Relaxed structures: RbCdIrCl6

One point defect at a time was put into RbCdIrCl6: Cl vacancy; F interstitial. The perfect cell has 27 atoms. Its lattice was held, and the atoms relaxed.

RbCdIrCl6 (P312), relaxed in r2SCAN:
{"group": "P312", "cell": {"a": 6.532, "c": 7.291}, "sites": [["Cd", "1d", "1/3", "2/3", 0.5], ["Cl", "6l", 0.3792, 0.0332, 0.6874], ["Ir", "1f", "2/3", "1/3", 0.5], ["Rb", "1a", 0, 0, 0]]}

RbCdIrCl6 (P312), relaxed in PBEsol:
{"group": "P312", "cell": {"a": 6.508, "c": 7.179}, "sites": [["Cd", "1d", "1/3", "2/3", 0.5], ["Cl", "6l", 0.3808, 0.0343, 0.6876], ["Ir", "1f", "2/3", "1/3", 0.5], ["Rb", "1a", 0, 0, 0]]}

A neutral Cl vacancy in RbCdIrCl6 (P312), 27-atom cell, spin-polarized, relaxed in r2SCAN:
26
Lattice="-3.266 -5.6569 7.2911 6.532 0 7.2911 -3.266 5.6569 7.2911" pbc="T T T"
Cl -1.133 -2.156 5.063
Cl -1.39 2.029 5.101
Rb 0.003 -0.075 7.249
Cl 1.27 -2.235 9.25
Cl -1.999 -3.627 9.542
Cl 1.436 1.834 9.486
Cl 4.301 0.187 9.668
Cl -2.214 0.283 9.7
Cl -2.309 3.636 9.678
Cd 0.071 3.624 10.729
Ir -0.08 -3.75 10.879
Cd 3.189 -1.943 10.887
Cd -3.263 -1.839 10.948
Ir -3.241 1.945 11.023
Ir 3.288 1.869 10.955
Cl 1.831 -3.772 12.259
Cl -1.075 -2.236 12.348
Cl 2.355 0.158 12.284
Cl 2.171 3.5 12.267
Cl -4.052 0.213 12.396
Cl -1.335 2.203 12.4
Rb 3.278 -5.594 14.539
Rb -0.092 0.045 14.591
Cl -2.542 0.108 16.846
Cl 1.02 -2.12 16.905
Cl 1.401 1.865 16.928

A neutral Cl vacancy in RbCdIrCl6 (P312), 27-atom cell, spin-polarized, relaxed in PBEsol:
26
Lattice="-3.2539 -5.636 7.1785 6.5079 0 7.1785 -3.2539 5.636 7.1785" pbc="T T T"
Cl -1.102 -2.146 4.984
Cl -1.396 2.024 5.03
Rb 0.011 -0.075 7.146
Cl 1.235 -2.248 9.145
Cl 1.44 1.83 9.338
Cl -1.995 -3.632 9.411
Cl 4.277 0.188 9.519
Cl -2.223 0.279 9.541
Cl -2.293 3.608 9.514
Cd 0.074 3.626 10.552
Ir -0.08 -3.727 10.703
Cd 3.192 -1.933 10.73
Cd -3.257 -1.833 10.785
Ir -3.221 1.938 10.846
Ir 3.275 1.861 10.788
Cl 1.811 -3.74 12.066
Cl 2.358 0.163 12.101
Cl 2.166 3.476 12.075
Cl -1.076 -2.245 12.159
Cl -4.033 0.226 12.203
Cl -1.327 2.186 12.194
Rb 3.255 -5.558 14.303
Rb -0.083 0.032 14.361
Cl 1.015 -2.126 16.642
Cl -2.536 0.127 16.582
Cl 1.402 1.869 16.665

A neutral F interstitial in RbCdIrCl6 (P312), 27-atom cell, spin-polarized, relaxed in r2SCAN:
28
Lattice="-3.266 -5.6569 7.2911 6.532 0 7.2911 -3.266 5.6569 7.2911" pbc="T T T"
Cl 2.263 -0.014 4.719
Cl -1.458 2.197 5.113
Cl -1.096 -2.256 5.232
Rb 0.041 0.253 7.186
Rb -3.186 4.88 7.646
Cl -0.226 3.727 7.893
Cl -1.866 -3.668 9.466
Cl -2.515 0.274 9.52
Cl 1.299 1.478 9.813
Cl 0.894 -1.907 9.929
Cl 4.271 0.066 9.922
F -2.583 3.372 9.971
Cd -0.177 3.693 10.398
Cd -3.376 -1.9 10.761
Ir -0.071 -3.748 11.009
Ir -3.401 1.871 11.02
Ir 3.197 1.813 11.086
Cd 3.149 -1.912 11.255
Cl -1.396 1.96 12.196
Cl 1.997 3.519 12.161
Cl -4.25 0.138 12.261
Cl -1.354 -2.364 12.396
Cl 1.69 -3.677 12.573
Cl 2.458 0.23 12.672
Rb -0.323 -0.186 14.497
Cl 0.844 -2.31 16.826
Cl -2.091 0.488 16.995
Cl 1.217 2.024 16.984

A neutral F interstitial in RbCdIrCl6 (P312), 27-atom cell, spin-polarized, relaxed in PBEsol:
28
Lattice="-3.2539 -5.636 7.1785 6.5079 0 7.1785 -3.2539 5.636 7.1785" pbc="T T T"
Cl 2.249 -0.006 4.634
Cl -1.469 2.218 5.053
Cl -1.089 -2.266 5.168
Rb 0.034 0.259 7.056
Rb -3.126 4.879 7.519
Cl -0.212 3.666 7.767
Cl -1.863 -3.627 9.319
Cl -2.524 0.288 9.361
Cl 1.315 1.441 9.652
Cl 0.879 -1.89 9.8
Cl 4.271 0.058 9.795
F -2.623 3.378 9.781
Cd -0.16 3.677 10.246
Cd -3.363 -1.877 10.591
Ir -0.084 -3.726 10.842
Ir -3.389 1.869 10.849
Ir 3.193 1.798 10.913
Cd 3.138 -1.92 11.093
Cl -1.372 1.99 11.978
Cl 1.992 3.502 11.95
Cl -4.171 0.131 12.105
Cl -1.357 -2.37 12.227
Cl 1.668 -3.672 12.381
Cl 2.463 0.237 12.486
Rb -0.335 -0.159 14.254
Cl 0.848 -2.329 16.552
Cl -2.117 0.488 16.709
Cl 1.181 1.976 16.763
